Relaxed structures: CsKCd2Sb2

One point defect at a time was put into CsKCd2Sb2: Sb-on-Cd antisite; Sb vacancy. The perfect cell has 24 atoms. Its lattice was held, and the atoms relaxed.

A neutral Sb-on-Cd antisite in CsKCd2Sb2 (P-3m1), 24-atom cell, spin-polarized, relaxed in r2SCAN:
{"group": "P3m1", "cell": {"a": 9.702, "c": 11.078}, "sites": [["Cd", "1c", "2/3", "1/3", 0.7218], ["Cd", "3d", 0.1671, 0.3343, 0.7277], ["Cd", "3d", 0.3353, 0.1676, 0.2829], ["Cs", "1a", 0, 0, 0.9842], ["Cs", "3d", 0.5005, 0.0011, 0.0012], ["K", "1a", 0, 0, 0.5019], ["K", "3d", 0.0061, 0.5031, 0.5054], ["Sb", "1b", "1/3", "2/3", 0.3055], ["Sb", "1b", "1/3", "2/3", 0.7458], ["Sb", "1c", "2/3", "1/3", 0.2827], ["Sb", "3d", 0.1619, 0.3237, 0.2432], ["Sb", "3d", 0.3335, 0.1668, 0.7256]]}

A neutral Sb-on-Cd antisite in CsKCd2Sb2 (P-3m1), 24-atom cell, spin-polarized, relaxed in PBEsol:
{"group": "P3m1", "cell": {"a": 9.61, "c": 10.894}, "sites": [["Cd", "1b", "1/3", "2/3", 0.7222], ["Cd", "3d", 0.0014, 0.5007, 0.2826], ["Cd", "3d", 0.3324, 0.1662, 0.7288], ["Cs", "1c", "2/3", "1/3", 0.9837], ["Cs", "3d", 0.1677, 0.3354, 0.0007], ["K", "1c", "2/3", "1/3", 0.5016], ["K", "3d", 0.1644, 0.3287, 0.5061], ["Sb", "1a", 0, 0, 0.3074], ["Sb", "1a", 0, 0, 0.7469], ["Sb", "1b", "1/3", "2/3", 0.2849], ["Sb", "3d", 0.0002, 0.5001, 0.7274], ["Sb", "3d", 0.3414, 0.1707, 0.2388]]}

A neutral Sb vacancy in CsKCd2Sb2 (P-3m1), 24-atom cell, spin-polarized, relaxed in r2SCAN:
{"group": "P3m1", "cell": {"a": 9.702, "c": 11.078}, "sites": [["Cd", "1a", 0, 0, 0.275], ["Cd", "1b", "1/3", "2/3", 0.7289], ["Cd", "3d", 0.3174, 0.1587, 0.7255], ["Cd", "3d", 0.5003, 0.0005, 0.2734], ["Cs", "1c", "2/3", "1/3", 0.9969], ["Cs", "3d", 0.1666, 0.3332, 0.9991], ["K", "1c", "2/3", "1/3", 0.5038], ["K", "3d", 0.1704, 0.3407, 0.4994], ["Sb", "1b", "1/3", "2/3", 0.2621], ["Sb", "3d", 0.3328, 0.1664, 0.2692], ["Sb", "3d", 0.5005, 0.0009, 0.7327]]}

A neutral Sb vacancy in CsKCd2Sb2 (P-3m1), 24-atom cell, spin-polarized, relaxed in PBEsol:
{"group": "P3m1", "cell": {"a": 9.61, "c": 10.894}, "sites": [["Cd", "1a", 0, 0, 0.2749], ["Cd", "1b", "1/3", "2/3", 0.73], ["Cd", "3d", 0.3197, 0.1598, 0.7251], ["Cd", "3d", 0.5002, 0.0005, 0.2715], ["Cs", "1c", "2/3", "1/3", 0.999], ["Cs", "3d", 0.1665, 0.3329, 0.001], ["K", "1c", "2/3", "1/3", 0.5017], ["K", "3d", 0.1708, 0.3416, 0.4979], ["Sb", "1b", "1/3", "2/3", 0.2593], ["Sb", "3d", 0.3328, 0.1664, 0.2683], ["Sb", "3d", 0.5004, 0.0008, 0.736]]}
